Ag4SbBi (F-43m)

This crystal was modelled from Ag4SnBi (F-43m) by replacing Sn by Sb.

How was it computed?
Structure relaxed by r2SCAN in our DFT code. Relaxed separately: the hybrid HSE06 (our DFT code), PBEsol (our DFT code) and the machine-learned potential SevenNet-l3i5.

Computing times, on virtual CPUs of a shared AMD EPYC server
Method | k-points | One run
r2SCAN (our DFT code) | 8×8×8 | 48 s on 1 CPU
r2SCAN (VASP) | 8×8×8 | not given
PBEsol (our DFT code) | 8×8×8 | 30 s on 1 CPU
r2SCAN+SOC (our DFT code) | 8×8×8 | 91 s on 1 CPU
TM (VASP) | 8×8×8 | not given
HSE06 (our DFT code) | 8×8×8 | 64 s on 8 CPUs
SevenNet-l3i5 | n/a | under 1 s on 1 CPU
One run is the wall time to compute the 6-atom cell from scratch, at fixed geometry with those k-points, plus any analysis of its bands, orbitals and charges, which differs between methods.

r2SCAN: This metal's shear constants change too much with the k-mesh or smearing to give. HSE06 tends to make a metal's bands too wide and its moments too large, so a GGA is often nearer to measurement. The density of states is a broadened average over interpolated bands, and can be 20% or more from the value at the Fermi level itself.

Where are the atoms?
The crystal is cubic (F-43m). Its primitive cell in POSCAR format:
Ag4SbBi
1.0
0 3.9935 3.9935
3.9935 0 3.9935
3.9935 3.9935 0
Ag Sb Bi
4 1 1
Direct
0.375 0.875 0.375
0.375 0.375 0.875
0.375 0.375 0.375
0.875 0.375 0.375
0 0 0
0.75 0.75 0.75

What is known of its stability?
At 0 K, PBEsol finds no imaginary vibration at the zone centre, though SevenNet-l3i5 finds it unstable, with imaginary vibration at the zone centre (down to 33i cm⁻¹). In r2SCAN it is unstable against its elements.

What does the calculation predict?
Property | r2SCAN | HSE06 | PBEsol | SevenNet-l3i5
Formation energy (eV/atom) | 0.145 | 0.095 | 0.072 | 0.089
Volume per atom (Å³) | 21.23 | 21.39 | 20.43 | 21.46
Bulk modulus (GPa) | 81 | 76 | 93 | n/a
Density of states at E_F (states/eV per atom) | 0.34 | 0.31 | 0.33 | n/a
Highest phonon at Γ (cm⁻¹) | n/a | 204 | 222 | 200

It has no band gap in r2SCAN. It has none in HSE06 either.